Relaxed structures: Ag3AsS4

In Ag3AsS4, one As atom in 4 was replaced by Ge or Bi. All runs used one cell of 32 atoms, in which the atoms and the lattice relaxed.

Ag3AsS4 (Pmn21), relaxed in r2SCAN (our DFT code):
{"group": "Pmn2_1", "cell": {"a": 7.826, "b": 6.977, "c": 6.625}, "sites": [["Ag", "2a", 0, 0.8516, 0.9899], ["Ag", "4b", 0.2346, 0.6892, 0.4539], ["As", "2a", 0, 0.1849, 0.4729], ["S", "2a", 0, 0.1867, 0.1427], ["S", "2a", 0, 0.8952, 0.6019], ["S", "4b", 0.2295, 0.3395, 0.5779]]}

Ag3AsS4 (Pmn21), relaxed in HISS (our DFT code):
{"group": "Pmn2_1", "cell": {"a": 7.9, "b": 6.973, "c": 6.644}, "sites": [["Ag", "2a", 0, 0.8552, 0.9804], ["Ag", "4b", 0.2404, 0.6837, 0.4588], ["As", "2a", 0, 0.1828, 0.474], ["S", "2a", 0, 0.1859, 0.1493], ["S", "2a", 0, 0.8942, 0.5925], ["S", "4b", 0.2249, 0.3314, 0.5786]]}

Ag3AsS4 (Pmn21), relaxed in LDA (CP2K):
{"group": "Pmn2_1", "cell": {"a": 7.654, "b": 6.812, "c": 6.492}, "sites": [["Ag", "2a", 0, 0.8537, 0.9881], ["Ag", "4b", 0.2358, 0.685, 0.4544], ["As", "2a", 0, 0.1808, 0.4732], ["S", "2a", 0, 0.1884, 0.1337], ["S", "2a", 0, 0.8824, 0.6058], ["S", "4b", 0.2362, 0.3403, 0.5806]]}

Ge substituting for As in Ag3AsS4 (Pmn21), 1 in 4, relaxed in r2SCAN (our DFT code):
32
Lattice="0 6.9782 6.622 0 -6.979 6.6229 7.7994 0.0004 -6.6224" pbc="T T T"
S 3.905 0.748 -0.672
S 5.694 -2.358 -0.53
As 3.9 -1.284 0.175
Ag 5.733 -4.805 0.306
Ag 5.752 2.185 0.284
S 3.914 -1.294 2.369
S 3.885 5.685 2.369
S 0 -0.77 2.668
S 5.984 -4.616 2.784
S 1.816 2.363 2.783
S 5.996 2.354 2.799
Ag 3.921 -5.939 3.39
Ag 3.879 1.039 3.389
Ge 0 1.289 3.502
Ag 1.851 -2.173 3.586
Ag 5.987 -2.22 3.584
Ag 1.813 4.758 3.584
Ag 5.948 4.806 3.586
S 0 -5.677 5.697
S 0 1.311 5.723
S 3.894 0.748 5.95
S 2.105 -2.359 6.092
S 5.694 -2.356 6.095
S 2.106 4.623 6.094
Ag 0 -1.021 6.689
As 3.899 -1.285 6.797
Ag 0 5.959 6.765
Ag 2.066 -4.805 6.928
Ag 2.047 2.184 6.907
S 0 -0.744 9.282
S 1.803 2.354 9.422
As 0 1.29 10.121

Ge substituting for As in Ag3AsS4 (Pmn21), 1 in 4, relaxed in PBEsol (our DFT code):
32
Lattice="0 6.8611 6.544 0 -6.8641 6.5472 7.7217 0.0015 -6.5456" pbc="T T T"
S 3.87 0.831 -0.659
S 5.67 -2.308 -0.548
As 3.861 -1.227 0.172
Ag 5.715 -4.687 0.278
Ag 5.733 2.188 0.275
S 3.873 -1.253 2.385
S 3.849 5.609 2.384
S 0 -0.843 2.635
S 5.899 -4.553 2.724
S 1.823 2.31 2.723
S 5.901 2.304 2.743
Ag 3.879 -5.837 3.398
Ag 3.842 1.026 3.396
Ag 1.871 -2.173 3.535
Ag 5.882 -2.206 3.536
Ge 0 1.233 3.452
Ag 1.84 4.656 3.535
Ag 5.851 4.69 3.534
S 0 -5.609 5.672
S 0 1.261 5.684
S 3.851 0.83 5.886
S 2.052 -2.309 5.997
S 5.669 -2.31 5.998
S 2.053 4.553 5.997
As 3.861 -1.229 6.718
Ag 0 -1.022 6.658
Ag 0 5.837 6.702
Ag 2.007 -4.689 6.823
Ag 1.989 2.186 6.82
S 0 -0.827 9.172
S 1.82 2.303 9.289
As 0 1.234 9.998

Ge substituting for As in Ag3AsS4 (Pmn21), 1 in 4, relaxed in HSE06 (our DFT code):
32
Lattice="0 6.9879 6.6665 0 -6.9942 6.6731 7.8738 0.0031 -6.6698" pbc="T T T"
S 3.935 0.765 -0.625
S 5.733 -2.31 -0.542
As 3.936 -1.276 0.17
Ag 5.838 -4.774 0.29
Ag 5.848 2.202 0.272
S 3.933 5.694 2.348
S 3.941 -1.297 2.351
S 0 -0.792 2.718
S 6.047 -4.664 2.793
S 1.826 2.327 2.79
S 6.072 2.308 2.817
Ag 3.97 -5.973 3.476
Ag 3.903 1.019 3.472
Ge 0 1.283 3.512
Ag 5.991 -2.255 3.585
Ag 1.886 -2.206 3.585
Ag 1.883 4.736 3.582
Ag 5.988 4.785 3.582
S 0 -5.7 5.703
S 0 1.325 5.728
S 3.938 0.762 6.045
S 2.141 -2.313 6.127
S 5.725 -2.327 6.13
S 2.149 4.664 6.126
As 3.937 -1.279 6.84
Ag 0 -0.968 6.801
Ag 2.025 2.199 6.942
Ag 0 5.978 6.856
Ag 2.035 -4.777 6.96
S 0 -0.773 9.399
S 1.802 2.305 9.487
As 0 1.269 10.187

Ge substituting for As in Ag3AsS4 (Pmn21), 1 in 4, relaxed in LDA (CP2K):
32
Lattice="0 6.8054 6.4996 0 -6.8069 6.5012 7.63 0.0008 -6.5004" pbc="T T T"
S 3.829 0.829 -0.681
S 5.617 -2.309 -0.542
As 3.814 -1.219 0.171
Ag 5.621 -4.658 0.29
Ag 5.653 2.167 0.278
S 3.832 -1.265 2.383
S 3.798 5.541 2.382
S 0 -0.82 2.609
S 5.828 -4.509 2.713
S 1.802 2.297 2.712
S 5.814 2.303 2.719
Ag 3.83 -5.808 3.354
Ag 3.8 0.999 3.353
Ge 0 1.227 3.43
Ag 1.833 -2.153 3.524
Ag 5.837 -2.183 3.526
Ag 1.793 4.623 3.526
Ag 5.797 4.653 3.523
S 0 -5.533 5.644
S 0 1.26 5.639
S 3.801 0.828 5.819
S 2.013 -2.31 5.959
S 5.625 -2.299 5.96
S 2.005 4.507 5.959
Ag 0 -1.009 6.595
As 3.816 -1.22 6.671
Ag 0 5.822 6.651
Ag 2.009 -4.659 6.791
Ag 1.977 2.167 6.779
S 0 -0.818 9.079
S 1.816 2.302 9.22
As 0 1.232 9.927

Bi substituting for As in Ag3AsS4 (Pmn21), 1 in 4, relaxed in r2SCAN (our DFT code):
32
Lattice="0 7.0266 6.6818 0 -7.0131 6.6676 7.9192 -0.0068 -6.6747" pbc="T T T"
S 3.981 0.761 -0.687
S 5.798 -2.309 -0.52
Ag 5.813 -4.779 0.189
As 3.961 -1.269 0.156
Ag 5.779 2.213 0.397
S 3.885 -1.267 2.347
S 4.034 5.753 2.354
S 0 -1.025 2.533
S 5.893 -4.528 2.695
S 2.026 2.492 2.702
S 6.116 2.326 2.883
Ag 3.942 -5.98 3.414
Ag 3.977 1.04 3.421
Bi 0 1.273 3.514
Ag 5.92 -2.144 3.598
Ag 2 4.876 3.605
Ag 1.869 -2.246 3.663
Ag 6.05 4.774 3.671
S 0 -5.764 5.759
S 3.938 0.768 5.987
S 0 1.382 6.002
S 5.713 -2.391 6.103
S 2.207 4.629 6.11
S 2.122 -2.302 6.154
Ag 0 5.856 6.661
As 3.958 -1.262 6.831
Ag 2.107 -4.772 6.864
Ag 0 -0.987 6.876
Ag 2.14 2.22 7.072
S 0 -0.79 9.455
S 1.803 2.332 9.557
As 0 1.259 10.245

Bi substituting for As in Ag3AsS4 (Pmn21), 1 in 4, relaxed in PBEsol (our DFT code):
32
Lattice="0 6.9178 6.5881 0 -6.916 6.5862 7.8295 -0.0009 -6.5871" pbc="T T T"
S 3.944 0.834 -0.672
S 5.757 -2.281 -0.541
Ag 5.775 -4.689 0.19
As 3.916 -1.22 0.157
Ag 5.751 2.233 0.365
S 3.852 -1.244 2.369
S 3.978 5.673 2.37
S 0 -1.108 2.504
S 5.793 -4.466 2.65
S 2.037 2.451 2.651
S 6.001 2.278 2.819
Ag 3.908 -5.898 3.411
Ag 3.921 1.019 3.412
Ag 5.853 -2.142 3.547
Bi 0 1.214 3.467
Ag 1.976 4.775 3.548
Ag 1.888 -2.249 3.591
Ag 5.941 4.668 3.592
S 0 -5.676 5.727
S 3.886 0.835 5.915
S 2.073 -2.28 6.046
S 5.695 -2.343 6.011
S 0 1.324 5.971
S 2.135 4.573 6.012
Ag 0 5.805 6.604
As 3.914 -1.219 6.744
Ag 2.054 -4.688 6.777
Ag 0 -1.021 6.78
Ag 2.078 2.234 6.952
S 0 -0.862 9.309
S 1.828 2.279 9.406
As 0 1.209 10.094

Bi substituting for As in Ag3AsS4 (Pmn21), 1 in 4, relaxed in HSE06 (our DFT code):
32
Lattice="0 7.0545 6.7097 0 -7.0396 6.6941 8.0092 -0.0074 -6.7019" pbc="T T T"
S 4.027 0.768 -0.648
S 5.826 -2.292 -0.532
Ag 5.898 -4.783 0.18
As 4.007 -1.265 0.156
Ag 5.887 2.264 0.339
S 3.953 -1.271 2.337
S 4.056 5.776 2.345
S 0 -1.025 2.635
S 5.992 -4.599 2.719
S 2.017 2.448 2.726
S 6.211 2.294 2.867
Ag 3.975 -6.019 3.466
Ag 4.034 1.028 3.474
Bi 0 1.268 3.525
Ag 1.957 -2.296 3.638
Ag 5.985 -2.183 3.6
Ag 6.053 4.751 3.646
Ag 2.024 4.864 3.608
S 0 -5.752 5.749
S 0 1.344 5.978
S 5.772 -2.338 6.139
S 3.983 0.775 6.054
S 2.237 4.709 6.147
S 2.183 -2.284 6.17
Ag 0 5.976 6.777
Ag 2.111 -4.776 6.882
As 4.002 -1.257 6.858
Ag 0 -1.011 6.942
Ag 2.122 2.272 7.041
S 0 -0.794 9.525
S 1.799 2.302 9.569
As 0 1.26 10.272

Bi substituting for As in Ag3AsS4 (Pmn21), 1 in 4, relaxed in HISS (our DFT code):
32
Lattice="0 7.0341 6.6924 0 -7.0183 6.6758 7.9868 -0.0079 -6.6841" pbc="T T T"
S 4.015 0.749 -0.639
S 5.797 -2.281 -0.526
Ag 5.882 -4.772 0.178
As 3.997 -1.265 0.155
Ag 5.868 2.261 0.332
S 3.945 -1.267 2.315
S 4.042 5.759 2.323
S 0 -0.999 2.642
S 5.994 -4.594 2.719
S 1.993 2.432 2.728
S 6.206 2.282 2.86
Ag 3.962 -6.005 3.463
Ag 4.025 1.021 3.471
Bi 0 1.268 3.517
Ag 1.96 -2.291 3.627
Ag 5.973 -2.172 3.59
Ag 6.027 4.735 3.635
Ag 2.014 4.854 3.598
S 0 -5.732 5.716
S 0 1.339 5.941
S 3.972 0.757 6.046
S 5.744 -2.322 6.127
S 2.243 4.705 6.135
S 2.19 -2.273 6.159
As 3.99 -1.257 6.839
Ag 0 5.962 6.764
Ag 2.105 -4.764 6.862
Ag 0 -1.015 6.924
Ag 2.119 2.268 7.016
S 0 -0.77 9.504
S 1.781 2.29 9.544
As 0 1.264 10.242

Bi substituting for As in Ag3AsS4 (Pmn21), 1 in 4, relaxed in LDA (CP2K):
32
Lattice="0 6.8559 6.5419 0 -6.8531 6.5389 7.7445 -0.0014 -6.5404" pbc="T T T"
S 3.89 0.835 -0.695
S 5.722 -2.261 -0.528
Ag 5.706 -4.641 0.197
As 3.872 -1.208 0.155
Ag 5.646 2.185 0.394
S 3.787 -1.266 2.365
S 0 -1.088 2.422
S 3.957 5.588 2.366
S 5.715 -4.408 2.635
S 2.03 2.446 2.637
S 5.921 2.274 2.817
Ag 3.866 -5.872 3.364
Ag 3.879 0.982 3.365
Bi 0 1.209 3.443
Ag 5.791 -2.101 3.536
Ag 1.953 4.754 3.538
Ag 1.814 -2.211 3.586
Ag 5.93 4.643 3.588
S 0 -5.626 5.706
S 3.855 0.837 5.845
S 0 1.376 5.946
S 5.634 -2.357 5.967
S 2.022 -2.26 6.012
S 2.111 4.497 5.969
Ag 0 5.719 6.489
Ag 2.039 -4.64 6.738
As 3.872 -1.207 6.696
Ag 0 -0.959 6.714
Ag 2.098 2.187 6.934
S 0 -0.866 9.219
S 1.824 2.275 9.357
As 0 1.194 10.027
